Relaxed structures: InGa2N3

One point defect at a time was put into InGa2N3: Ga vacancy (site 4 of 4); In vacancy (site 1 of 2). The perfect cell has 36 atoms. Its lattice was held, and the atoms relaxed.

InGa2N3 (P3m1), relaxed in PBE (VASP):
{"group": "P3m1", "cell": {"a": 3.335, "c": 16.409}, "sites": [["Ga", "1a", 0, 0, 0.1524], ["Ga", "1a", 0, 0, 0.8373], ["Ga", "1b", "1/3", "2/3", 0.6798], ["Ga", "1b", "1/3", "2/3", 0.9949], ["In", "1a", 0, 0, 0.509], ["In", "1b", "1/3", "2/3", 0.324], ["N", "1a", 0, 0, 0.0324], ["N", "1a", 0, 0, 0.377], ["N", "1a", 0, 0, 0.7173], ["N", "1b", "1/3", "2/3", 0.1899], ["N", "1b", "1/3", "2/3", 0.5612], ["N", "1b", "1/3", "2/3", 0.8749]]}

A neutral Ga vacancy (site 4 of 4) in InGa2N3 (P3m1), 36-atom cell, spin-polarized, relaxed in PBE (VASP):
{"group": "P31m", "cell": {"a": 5.776, "c": 16.409}, "sites": [["Ga", "1a", 0, 0, 0.3188], ["Ga", "2b", "1/3", "2/3", 0.0075], ["Ga", "2b", "1/3", "2/3", 0.3204], ["Ga", "3c", 0, 0.3359, 0.1627], ["Ga", "3c", 0, 0.3366, 0.8471], ["In", "1a", 0, 0, 0.6785], ["In", "2b", "1/3", "2/3", 0.6747], ["In", "3c", 0, 0.3318, 0.4911], ["N", "1a", 0, 0, 0.1396], ["N", "1a", 0, 0, 0.4377], ["N", "1a", 0, 0, 0.8127], ["N", "2b", "1/3", "2/3", 0.1268], ["N", "2b", "1/3", "2/3", 0.4391], ["N", "2b", "1/3", "2/3", 0.8064], ["N", "3c", 0, 0.3305, 0.6221], ["N", "3c", 0, 0.3352, 0.2838], ["N", "3c", 0, 0.3936, 0.9624]]}

A neutral In vacancy (site 1 of 2) in InGa2N3 (P3m1), 36-atom cell, spin-polarized, relaxed in PBE (VASP):
{"group": "P31m", "cell": {"a": 5.776, "c": 16.409}, "sites": [["Ga", "1a", 0, 0, 0.1614], ["Ga", "1a", 0, 0, 0.8472], ["Ga", "2b", "1/3", "2/3", 0.1615], ["Ga", "2b", "1/3", "2/3", 0.8478], ["Ga", "3c", 0, 0.6668, 0.0044], ["Ga", "3c", 0, 0.6688, 0.3187], ["In", "2b", "1/3", "2/3", 0.4957], ["In", "3c", 0, 0.6728, 0.6765], ["N", "1a", 0, 0, 0.2817], ["N", "1a", 0, 0, 0.6241], ["N", "1a", 0, 0, 0.9678], ["N", "2b", "1/3", "2/3", 0.2816], ["N", "2b", "1/3", "2/3", 0.6254], ["N", "2b", "1/3", "2/3", 0.9682], ["N", "3c", 0, 0.6532, 0.4363], ["N", "3c", 0, 0.6654, 0.8115], ["N", "3c", 0, 0.6667, 0.1248]]}
